Relaxed structures: CrB

One point defect at a time was put into CrB: Cr-on-B antisite; Cr vacancy; H interstitial. The perfect cell has 24 atoms. Its lattice was held, and the atoms relaxed.

A neutral Cr-on-B antisite in CrB (Cmcm), 24-atom cell, relaxed in r2SCAN:
{"group": "Amm2", "cell": {"a": 5.803, "b": 8.712, "c": 7.794}, "sites": [["B", "2b", 0.5, 0, 0.7724], ["B", "4c", 0.2585, 0, 0.9129], ["B", "4d", 0, 0.1723, 0.2666], ["B", "4e", 0.5, 0.1608, 0.2717], ["B", "8f", 0.25, 0.1669, 0.3982], ["Cr", "2a", 0, 0, 0.4614], ["Cr", "2a", 0, 0, 0.737], ["Cr", "2b", 0.5, 0, 0.4818], ["Cr", "4c", 0.2506, 0, 0.1903], ["Cr", "4d", 0, 0.1684, 0.983], ["Cr", "4e", 0.5, 0.1672, 0.9786], ["Cr", "8f", 0.2659, 0.1717, 0.6871]]}

A neutral Cr-on-B antisite in CrB (Cmcm), 24-atom cell, relaxed in PBEsol:
{"group": "Amm2", "cell": {"a": 5.787, "b": 8.68, "c": 7.773}, "sites": [["B", "2b", 0.5, 0, 0.7727], ["B", "4c", 0.2583, 0, 0.9133], ["B", "4d", 0, 0.1722, 0.2661], ["B", "4e", 0.5, 0.1608, 0.2714], ["B", "8f", 0.2499, 0.1669, 0.3982], ["Cr", "2a", 0, 0, 0.4618], ["Cr", "2a", 0, 0, 0.7371], ["Cr", "2b", 0.5, 0, 0.4817], ["Cr", "4c", 0.2507, 0, 0.1902], ["Cr", "4d", 0, 0.1684, 0.983], ["Cr", "4e", 0.5, 0.1674, 0.9789], ["Cr", "8f", 0.2665, 0.1716, 0.6871]]}

A neutral Cr vacancy in CrB (Cmcm), 24-atom cell, relaxed in r2SCAN:
{"group": "Amm2", "cell": {"a": 5.803, "b": 8.712, "c": 7.794}, "sites": [["B", "2a", 0, 0, 0.7667], ["B", "2b", 0.5, 0, 0.7646], ["B", "4c", 0.2492, 0, 0.8955], ["B", "4d", 0, 0.1628, 0.2728], ["B", "4e", 0.5, 0.1678, 0.2679], ["B", "8f", 0.2458, 0.1625, 0.4002], ["Cr", "2b", 0.5, 0, 0.4787], ["Cr", "4c", 0.2499, 0, 0.1889], ["Cr", "4d", 0, 0.1673, 0.9803], ["Cr", "4e", 0.5, 0.167, 0.9767], ["Cr", "8f", 0.2493, 0.1679, 0.6866]]}

A neutral Cr vacancy in CrB (Cmcm), 24-atom cell, relaxed in PBEsol:
{"group": "Amm2", "cell": {"a": 5.787, "b": 8.68, "c": 7.773}, "sites": [["B", "2a", 0, 0, 0.7672], ["B", "2b", 0.5, 0, 0.7645], ["B", "4c", 0.2494, 0, 0.8958], ["B", "4d", 0, 0.1629, 0.272], ["B", "4e", 0.5, 0.1675, 0.2679], ["B", "8f", 0.2452, 0.1616, 0.4007], ["Cr", "2b", 0.5, 0, 0.4787], ["Cr", "4c", 0.25, 0, 0.1882], ["Cr", "4d", 0, 0.1672, 0.9802], ["Cr", "4e", 0.5, 0.1673, 0.9768], ["Cr", "8f", 0.2491, 0.168, 0.6866]]}

A neutral H interstitial in CrB (Cmcm), 24-atom cell, relaxed in r2SCAN:
{"group": "Amm2", "cell": {"a": 5.803, "b": 8.712, "c": 7.794}, "sites": [["B", "2a", 0, 0, 0.0986], ["B", "2b", 0.5, 0, 0.0995], ["B", "4c", 0.2522, 0, 0.2275], ["B", "4d", 0, 0.1682, 0.6032], ["B", "4e", 0.5, 0.1685, 0.6033], ["B", "8f", 0.25, 0.1665, 0.7318], ["Cr", "2a", 0, 0, 0.8109], ["Cr", "2b", 0.5, 0, 0.8128], ["Cr", "4c", 0.2632, 0, 0.5235], ["Cr", "4d", 0, 0.1677, 0.3093], ["Cr", "4e", 0.5, 0.1662, 0.3113], ["Cr", "8f", 0.251, 0.167, 0.0209], ["H", "2a", 0, 0, 0.4278]]}

A neutral H interstitial in CrB (Cmcm), 24-atom cell, relaxed in PBEsol:
{"group": "Amm2", "cell": {"a": 5.787, "b": 8.68, "c": 7.773}, "sites": [["B", "2a", 0, 0, 0.0984], ["B", "2b", 0.5, 0, 0.0993], ["B", "4c", 0.252, 0, 0.228], ["B", "4d", 0, 0.1676, 0.6023], ["B", "4e", 0.5, 0.1692, 0.6032], ["B", "8f", 0.2499, 0.1666, 0.7319], ["Cr", "2a", 0, 0, 0.8106], ["Cr", "2b", 0.5, 0, 0.8129], ["Cr", "4c", 0.2656, 0, 0.5232], ["Cr", "4d", 0, 0.1676, 0.3094], ["Cr", "4e", 0.5, 0.1662, 0.3114], ["Cr", "8f", 0.251, 0.1669, 0.0207], ["H", "2a", 0, 0, 0.4301]]}
